Crystal record: CuAg2VS3Se (Cm)

This crystal was built from Ag3VS3Se (R3m) by replacing 33.3% of the Ag by Li in an ordered pattern, then replacing Li by Cu.

PBEsol: plane-wave DFT (GPAW), gave the structure
HSE06: hybrid DFT (VASP), relaxed for itself
PET-OMAD-S: machine-learned potential, relaxed for itself

Computing times, on virtual CPUs of a shared Intel Xeon server
Method | k-points | One run
PBEsol (GPAW) | 4×4×4 | 92 s on 2 CPUs
r2SCAN (GPAW) | 4×4×4 | 3.9 min on 4 CPUs
r2SCAN0 (VASP) | 3×3×2 | not given
HSE06 (VASP) | 3×3×3 | not given
PET-OMAD-S | n/a | under 1 s on 1 CPU
One run is the wall time to compute the 8-atom cell from scratch, at fixed geometry with those k-points, plus any analysis of its bands, orbitals and charges, which differs between methods. Semilocal runs correct the energies, forces and stresses of HSE06 (VASP) for a coarse k-mesh, and a single run's time leaves them out.

The formation energy's elemental references include the S8 molecule. The HSE06 k-mesh is coarse, which can put its gap about 0.05 eV off.

The crystal is monoclinic (Cm). Its primitive cell in fractional coordinates:
a, b, c = 5.854, 5.854, 5.466 Å; α, β, γ = 91.39°, 91.39°, 91.34°
S 0.9524 0.3776 0.9228
S 0.9524 0.9524 0.4051
S 0.3776 0.9524 0.9228
V 0.1688 0.1688 0.1685
Se 0.4053 0.4053 0.4366
Ag 0.1684 0.6701 0.1668
Ag 0.6701 0.1684 0.1668
Cu 0.1661 0.1661 0.6717

Property | PBEsol | HSE06 | PET-OMAD-S
Band gap (eV) | 0.67 | 1.77 | n/a
Formation energy (eV/atom) | −0.447 | −0.556 | −0.455
Volume per atom (Å³) | 23.40 | 25.53 | 23.39
Bulk modulus (GPa) | 34 | n/a | 31
Harmonic-mean hole mass (m_e) | 0.76 | 0.91 | n/a
Shear modulus (GPa) | 15 | n/a | 15

In PBEsol the gap is indirect; the valence edge is mainly Ag d and S p; the conduction edge is mainly V d. r2SCAN0 typically makes a semiconductor's gap 0.7 eV too wide. The hybrid r2SCAN0 in the program VASP disagrees on the band gap, giving 2.60 eV.

At 0 K, PBEsol finds no imaginary vibration at the zone centre.